Relaxed structures: Ti6C5N

Films of Ti6C5N with (010) faces were cut to different thicknesses. Each has the bulk's composition, and bare surfaces. Indices refer to the conventional cell of the ordered crystal (C2/m). On the cubic axes of the simpler crystal in which C and N aren't told apart, (010) is of the type {110}. The in-plane lattice was held at the bulk's, and all atoms relaxed.

The (010) surface of Ti6C5N (C2/m), 4.5 Å film, relaxed in LDA:
12
Lattice="5.1986 0 0 -1.7318 4.9016 0 0 0 16.0075" pbc="T T F"
C 0.867 1.225 6.495
C 2.6 3.676 6.495
Ti -0.858 2.462 6.622
Ti 0.859 4.89 6.622
C 3.466 1.225 8.004
Ti 1.731 2.453 8.004
N 0.001 3.676 8.004
Ti -1.729 4.9 8.004
Ti -0.858 2.462 9.386
Ti 0.859 4.89 9.386
C 0.867 1.225 9.512
C 2.6 3.676 9.512

The (010) surface of Ti6C5N (C2/m), 9.0 Å film, relaxed in LDA:
24
Lattice="5.1985 0 0 -1.7318 4.9017 0 0 0 20.5113" pbc="T T F"
C 0.867 1.225 6.508
C 2.6 3.676 6.507
Ti -0.853 2.466 6.659
Ti 0.855 4.887 6.659
C 3.466 1.225 7.949
Ti 1.731 2.454 7.964
N 0.001 3.676 7.966
Ti -1.73 4.899 7.964
C 0.867 1.225 9.509
Ti -0.867 2.453 9.543
C 2.6 3.676 9.508
Ti 0.868 4.9 9.543
Ti -0.001 0.002 10.968
C 3.466 1.225 11.003
Ti 1.734 2.449 10.968
C 0.001 3.676 11.002
Ti 2.597 0.003 12.547
N 0.867 1.225 12.546
Ti -0.864 2.448 12.547
C 2.6 3.676 12.562
Ti 0.013 0.015 13.853
Ti 1.721 2.436 13.853
C 3.466 1.225 14.004
C 0.001 3.676 14.003

The (010) surface of Ti6C5N (C2/m), 13.5 Å film, relaxed in LDA:
36
Lattice="5.1985 0 0 -1.7318 4.9017 0 0 0 25.0151" pbc="T T F"
C 0.867 1.225 6.511
C 2.6 3.676 6.509
Ti -0.854 2.466 6.658
Ti 0.855 4.887 6.658
C 3.466 1.225 7.953
Ti 1.731 2.455 7.971
N 0.001 3.676 7.969
Ti -1.73 4.898 7.971
C 0.867 1.225 9.512
Ti -0.867 2.453 9.541
C 2.6 3.676 9.511
Ti 0.868 4.899 9.541
Ti 0.001 0.002 11.007
C 3.466 1.225 11.002
Ti 1.732 2.449 11.007
C 0.001 3.676 11.003
Ti 2.596 0.005 12.508
N 0.867 1.225 12.508
Ti -0.863 2.446 12.508
C 2.6 3.676 12.508
Ti 0.001 0.002 14.008
C 3.466 1.225 14.013
Ti 1.732 2.449 14.008
C 0.001 3.676 14.012
C 0.867 1.225 15.503
Ti -0.867 2.453 15.474
C 2.6 3.676 15.504
Ti 0.868 4.899 15.474
Ti 1.731 2.455 17.044
N 0.001 3.676 17.046
Ti -1.73 4.898 17.044
C 3.466 1.225 17.062
Ti -0.854 2.466 18.358
Ti 0.855 4.887 18.358
C 0.867 1.225 18.505
C 2.6 3.676 18.506
